Sm4Fe5Ni3 (P63/mmc)

The starting structure is that of HfFe2 (P63/mmc), with Hf replaced by Sm, and the Fe on one of its sites replaced by Ni.

VASP relaxed the atoms and the lattice in PBE, with PBE PAW potentials (Fe_pv, Ni_pv, Sm_3), a 520 eV cutoff, Gaussian smearing of 0.1 eV and 6×6×2 k-points along the computed cell's own vectors. The spins are collinear and spin–orbit coupling is left out, so no moment has an orbital part. An atom's moment is the part within a sphere round it, so the atoms' moments needn't add up to the cell's. In a test, such moments on V to Ni lay typically 0.2 to 0.4 μB from measured ordered moments. In a test, a search of spin orders like the one below ended with antiparallel spins for three in four known antiferromagnets, and with parallel ones for seven in eight ferromagnets.

Computing times, on virtual CPUs of a shared Intel Xeon server
Method | k-points | Work | Runs | Total CPU time
PBE (VASP) | 6×6×2 | 1 cell of 24 atoms, relaxed | 4 | 35 h
A total includes any relaxation, mostly from another method's geometry, and further runs for band edges, spin states, other properties or references, whose cells and meshes can differ.

The 4f electrons of Sm are frozen in the core, as in Sm³⁺, so no computed moment includes theirs. By Hund's rules the free ion has 0.71 μB, from spin and orbit together, and a crystal's field can lower that. The PBE formation energy is against the pure elements, each relaxed by the same method, and has no fitted corrections. In a test on known compounds, such values lay typically 0.05 eV per atom from measured enthalpies, and over 0.18 in one case of ten. It doesn't show whether the crystal is stable against other compounds.

The crystal is hexagonal (P63/mmc). Its 24-atom cell in POSCAR format:
Sm4Fe5Ni3
1.0
5.2427 0 0
-2.6214 4.5403 0
0 0 16.585
Fe Ni Sm
10 6 8
Direct
0.6667 0.3333 0.8798
0.3333 0.6667 0.1202
0.3333 0.6667 0.3798
0.6667 0.3333 0.6202
0.5 0 0
0 0.5 0
0.5 0.5 0
0.5 0 0.5
0 0.5 0.5
0.5 0.5 0.5
0.8284 0.6568 0.75
0.3432 0.1716 0.75
0.8284 0.1716 0.75
0.1716 0.3432 0.25
0.6568 0.8284 0.25
0.1716 0.8284 0.25
0 0 0.9034
0 0 0.0966
0 0 0.4034
0 0 0.5966
0.6667 0.3333 0.1574
0.3333 0.6667 0.8426
0.3333 0.6667 0.6574
0.6667 0.3333 0.3426

Spin moments in μB, without the 4f electrons of Sm, in the same order of atoms:
PBE: 2.26 2.26 2.26 2.26 2.10 2.10 2.10 2.10 2.10 2.10 0.21 0.21 0.21 0.21 0.21 0.21 −0.28 −0.28 −0.28 −0.28 −0.19 −0.19 −0.19 −0.19

Property | Method and value
Net spin moment of the 24-atom cell, without the 4f electrons of Sm | PBE gives 19.79 μB
Formation energy | PBE gives −0.117 eV/atom
Volume | PBE gives 16.45 Å³ per atom

In PBE the state given has parallel spins, and no gap or one of under 0.1 eV. Its spins started with sizes of 3 μB on Fe and 1.5 μB on Ni. The crystal was first relaxed from a start with parallel spins, and two other patterns of signs were then tried at that geometry. The first state is the one given. The nearest other had antiparallel spins that cancel, and lay 7 meV per atom of Fe above it. So small a difference leaves the true order open. The relaxation kept the symmetry of the atoms and their starting spins. Any distortions of under 0.02 Å were then averaged out.